Relaxed structures: TaNbAl6

In TaNbAl6, one Nb atom in 4 was replaced by Ti, Zr or W. All runs used one cell of 32 atoms, in which the atoms and the lattice relaxed.

TaNbAl6 (P4/mmm), relaxed in PBEsol (Quantum ESPRESSO):
{"group": "P4/mmm", "cell": {"a": 3.823, "c": 8.532}, "sites": [["Al", "1b", 0, 0, 0.5], ["Al", "1c", 0.5, 0.5, 0], ["Al", "4i", 0, 0.5, 0.2507], ["Nb", "1a", 0, 0, 0], ["Ta", "1d", 0.5, 0.5, 0.5]]}

Ti substituting for Nb in TaNbAl6 (P4/mmm), 1 in 4, relaxed in PBEsol (Quantum ESPRESSO):
{"group": "I4/mmm", "cell": {"a": 7.644, "c": 17.066}, "sites": [["Al", "4d", 0, 0.5, 0.25], ["Al", "4e", 0, 0, 0.2497], ["Al", "8h", 0.2484, 0.2484, 0], ["Al", "16n", 0, 0.2494, 0.1248], ["Al", "16n", 0, 0.25, 0.3749], ["Nb", "2b", 0, 0, 0.5], ["Nb", "4c", 0, 0.5, 0], ["Ta", "8f", 0.25, 0.25, 0.25], ["Ti", "2a", 0, 0, 0]]}

Zr substituting for Nb in TaNbAl6 (P4/mmm), 1 in 4, relaxed in PBEsol (Quantum ESPRESSO):
{"group": "I4/mmm", "cell": {"a": 7.671, "c": 17.157}, "sites": [["Al", "4d", 0, 0.5, 0.25], ["Al", "4e", 0, 0, 0.249], ["Al", "8h", 0.2475, 0.2475, 0.5], ["Al", "16n", 0, 0.2493, 0.3744], ["Al", "16n", 0, 0.2517, 0.1261], ["Nb", "2b", 0, 0, 0.5], ["Nb", "4c", 0, 0.5, 0], ["Ta", "8f", 0.25, 0.25, 0.25], ["Zr", "2a", 0, 0, 0]]}

W substituting for Nb in TaNbAl6 (P4/mmm), 1 in 4, relaxed in PBEsol (Quantum ESPRESSO):
{"group": "I4/mmm", "cell": {"a": 7.637, "c": 16.974}, "sites": [["Al", "4d", 0, 0.5, 0.25], ["Al", "4e", 0, 0, 0.2514], ["Al", "8h", 0.2488, 0.2488, 0], ["Al", "16n", 0, 0.2493, 0.1252], ["Al", "16n", 0, 0.2504, 0.3752], ["Nb", "2b", 0, 0, 0.5], ["Nb", "4c", 0, 0.5, 0], ["Ta", "8f", 0.25, 0.25, 0.25], ["W", "2a", 0, 0, 0]]}
